Relaxed structures: Sr3Co2O5Cl2

In Sr3Co2O5Cl2, every O atom was replaced by S or Se. Each began in the structure of Sr3Co2O5Cl2, and the atoms and the lattice relaxed within its symmetry.

Sr3Co2O5Cl2 (I4/mmm), spin-polarized, unstable to distortion according to a learned potential, relaxed in rev-vdW-DF2 (VASP):
{"group": "I4/mmm", "cell": {"a": 3.833, "c": 24.123}, "sites": [["Cl", "4e", 0, 0, 0.2953], ["Co", "4e", 0, 0, 0.4239], ["O", "2b", 0, 0, 0.5], ["O", "8g", 0, 0.5, 0.0865], ["Sr", "2a", 0, 0, 0], ["Sr", "4e", 0, 0, 0.1546]]}
